Relaxed structures: CoAu2Ag

A uniaxial stress strained CoAu2Ag along [100]. Positive strain is tensile. Indices refer to the conventional cell of the ordered crystal (C2/m). The atoms and the rest of the lattice relaxed, so that the only stress is the imposed one.

CoAu2Ag (C2/m), -0.8% uniaxial strain along [100], spin-polarized, relaxed in PBEsol (VASP):
{"group": "C2/m", "cell": {"a": 9.054, "b": 2.77, "c": 5.011, "beta": 100.38}, "sites": [["Ag", "2b", 0, 0.5, 0], ["Au", "4i", 0.2412, 0.5, 0.739], ["Co", "2c", 0, 0, 0.5]]}

CoAu2Ag (C2/m), +0.8% uniaxial strain along [100], spin-polarized, relaxed in PBEsol (VASP):
{"group": "C2/m", "cell": {"a": 9.2, "b": 2.767, "c": 4.967, "beta": 101.15}, "sites": [["Ag", "2b", 0, 0.5, 0], ["Au", "4i", 0.2398, 0.5, 0.7397], ["Co", "2c", 0, 0, 0.5]]}

CoAu2Ag (C2/m), +1.6% uniaxial strain along [100], spin-polarized, relaxed in PBEsol (VASP):
{"group": "C2/m", "cell": {"a": 9.274, "b": 2.766, "c": 4.946, "beta": 101.62}, "sites": [["Ag", "2b", 0, 0.5, 0], ["Au", "4i", 0.239, 0.5, 0.7399], ["Co", "2c", 0, 0, 0.5]]}

CoAu2Ag (C2/m), +1.6% uniaxial strain along [100], other dimensions held, spin-polarized, relaxed in PBEsol (VASP):
{"group": "C2/m", "cell": {"a": 9.274, "b": 2.769, "c": 4.99, "beta": 100.91}, "sites": [["Ag", "2b", 0, 0.5, 0], ["Au", "4i", 0.2394, 0.5, 0.7396], ["Co", "2c", 0, 0, 0.5]]}
